Relaxed structures: Fe3O4

In Fe3O4, one Fe atom in 12 (6-fold site) was replaced by Re or Os. All runs used one cell of 28 atoms, in which the atoms and the lattice relaxed.

Re substituting for Fe (6-fold site) in Fe3O4 (I41/amd), 1 in 12, spin-polarized, relaxed in r2SCAN (doubtful):
{"group": "P2/m", "cell": {"a": 6.009, "b": 5.974, "c": 8.482, "beta": 90.09}, "sites": [["Fe", "1b", 0, 0.5, 0], ["Fe", "1e", 0.5, 0.5, 0], ["Fe", "1g", 0.5, 0, 0.5], ["Fe", "2m", 0.255, 0, 0.8715], ["Fe", "2n", 0.2424, 0.5, 0.6276], ["Fe", "4o", 0.2568, 0.2569, 0.2403], ["O", "2m", 0.006, 0, 0.2646], ["O", "2m", 0.4838, 0, 0.2582], ["O", "2n", 0.0171, 0.5, 0.2457], ["O", "2n", 0.4917, 0.5, 0.2505], ["O", "4o", 0.2377, 0.2347, 0.4962], ["O", "4o", 0.2489, 0.2624, 0.0023], ["Re", "1c", 0, 0, 0.5]]}

Re substituting for Fe (6-fold site) in Fe3O4 (I41/amd), 1 in 12, spin-polarized, relaxed in PBEsol (doubtful):
{"group": "P2/m", "cell": {"a": 5.97, "b": 5.951, "c": 8.447, "beta": 90.06}, "sites": [["Fe", "1b", 0, 0.5, 0], ["Fe", "1e", 0.5, 0.5, 0], ["Fe", "1g", 0.5, 0, 0.5], ["Fe", "2m", 0.26, 0, 0.8706], ["Fe", "2n", 0.2437, 0.5, 0.6295], ["Fe", "4o", 0.2546, 0.2561, 0.2403], ["O", "2m", 0.0011, 0, 0.7321], ["O", "2m", 0.4794, 0, 0.264], ["O", "2n", 0.0184, 0.5, 0.2458], ["O", "2n", 0.4897, 0.5, 0.2496], ["O", "4o", 0.2325, 0.2339, 0.4991], ["O", "4o", 0.2493, 0.2607, 0.0023], ["Re", "1c", 0, 0, 0.5]]}

Os substituting for Fe (6-fold site) in Fe3O4 (I41/amd), 1 in 12, spin-polarized, relaxed in r2SCAN:
{"group": "P2/m", "cell": {"a": 5.967, "b": 6.007, "c": 8.463, "beta": 90.66}, "sites": [["Fe", "1a", 0, 0, 0], ["Fe", "1d", 0.5, 0, 0], ["Fe", "1f", 0, 0.5, 0.5], ["Fe", "2m", 0.2474, 0, 0.6294], ["Fe", "2n", 0.2422, 0.5, 0.8767], ["Fe", "4o", 0.2536, 0.2492, 0.2489], ["O", "2m", 0.0159, 0, 0.2443], ["O", "2m", 0.4875, 0, 0.2433], ["O", "2n", 0.0189, 0.5, 0.2591], ["O", "2n", 0.4976, 0.5, 0.2579], ["O", "4o", 0.2503, 0.238, 0.0063], ["O", "4o", 0.2546, 0.2612, 0.4968], ["Os", "1h", 0.5, 0.5, 0.5]]}

Os substituting for Fe (6-fold site) in Fe3O4 (I41/amd), 1 in 12, spin-polarized, relaxed in PBEsol (doubtful):
{"group": "P2/m", "cell": {"a": 5.98, "b": 5.917, "c": 8.415, "beta": 90.64}, "sites": [["Fe", "1b", 0, 0.5, 0], ["Fe", "1e", 0.5, 0.5, 0], ["Fe", "1g", 0.5, 0, 0.5], ["Fe", "2m", 0.257, 0, 0.867], ["Fe", "2n", 0.2377, 0.5, 0.6272], ["Fe", "4o", 0.2586, 0.2584, 0.2391], ["O", "2m", 0.0073, 0, 0.2669], ["O", "2m", 0.4812, 0, 0.2655], ["O", "2n", 0.0225, 0.5, 0.2467], ["O", "2n", 0.4955, 0.5, 0.2513], ["O", "4o", 0.2359, 0.2326, 0.4971], ["O", "4o", 0.2497, 0.2597, 0.0007], ["Os", "1c", 0, 0, 0.5]]}
